Relaxed structures: BaSrTi2O6

Biaxial strain was applied to BaSrTi2O6 in the (100) plane. Positive strain is tensile. The atoms and the rest of the lattice relaxed, so that the only stress is the imposed one.

BaSrTi2O6 (Pmm2), -1% biaxial strain in the (100) plane, relaxed in PBEsol (VASP) (doubtful: the cell's symmetry or starting geometry may have kept it from a lower structure):
{"group": "Pm", "cell": {"a": 3.941, "b": 7.782, "c": 3.959, "beta": 90.01}, "sites": [["Ba", "1a", 0.4236, 0, 0.5003], ["O", "1a", 0.9332, 0, 0.9997], ["O", "1b", 0.9402, 0.5, 0.9993], ["O", "2c", 0.4362, 0.2584, 0.9997], ["O", "2c", 0.9328, 0.2586, 0.4993], ["Sr", "1b", 0.4172, 0.5, 0.5005], ["Ti", "2c", 0.9139, 0.2547, 0.0011]]}

BaSrTi2O6 (Pmm2), -0.5% biaxial strain in the (100) plane, relaxed in PBEsol (VASP) (doubtful: the cells may differ in a second way, such as a distortion that only some of them made, so their differences needn't come from the stated change):
{"group": "Pm", "cell": {"a": 3.961, "b": 7.821, "c": 3.969, "beta": 90.14}, "sites": [["Ba", "1a", 0.4234, 0, 0.5055], ["O", "1a", 0.9328, 0, 0.9946], ["O", "1b", 0.9393, 0.5, 0.9869], ["O", "2c", 0.4367, 0.2584, 0.9938], ["O", "2c", 0.9331, 0.2586, 0.4896], ["Sr", "1b", 0.4174, 0.5, 0.5129], ["Ti", "2c", 0.9138, 0.2549, 0.0167]]}

BaSrTi2O6 (Pmm2), +0.5% biaxial strain in the (100) plane, relaxed in PBEsol (VASP):
{"group": "Pm", "cell": {"a": 3.92, "b": 7.9, "c": 4.0, "beta": 90.0}, "sites": [["Ba", "1a", 0.5, 0, 0.4203], ["O", "1a", 0.9999, 0, 0.9326], ["O", "1b", 0.9999, 0.5, 0.9429], ["O", "2c", 0.4999, 0.2576, 0.9385], ["O", "2c", 0.9999, 0.2593, 0.4424], ["Sr", "1b", 0.5001, 0.5, 0.4091], ["Ti", "2c", 0.0002, 0.2551, 0.9066]]}

BaSrTi2O6 (Pmm2), +1% biaxial strain in the (100) plane, relaxed in PBEsol (VASP):
{"group": "Pmm2", "cell": {"a": 3.908, "b": 7.939, "c": 4.02}, "sites": [["Ba", "1a", 0, 0, 0.4192], ["O", "1c", 0.5, 0, 0.932], ["O", "1d", 0.5, 0.5, 0.9434], ["O", "2g", 0, 0.2573, 0.9407], ["O", "2h", 0.5, 0.2596, 0.4444], ["Sr", "1b", 0, 0.5, 0.4062], ["Ti", "2h", 0.5, 0.2553, 0.9045]]}

BaSrTi2O6 (Pmm2), +1% biaxial strain in the (100) plane, other dimensions held, relaxed in PBEsol (VASP):
{"group": "Pm", "cell": {"a": 3.933, "b": 7.939, "c": 4.02, "beta": 90.0}, "sites": [["Ba", "1a", 0.5002, 0, 0.4192], ["O", "1a", 0.9998, 0, 0.9327], ["O", "1b", 0.9997, 0.5, 0.9444], ["O", "2c", 0.4997, 0.2575, 0.9397], ["O", "2c", 0.9998, 0.2594, 0.4447], ["Sr", "1b", 0.5003, 0.5, 0.4057], ["Ti", "2c", 0.0005, 0.2553, 0.9046]]}
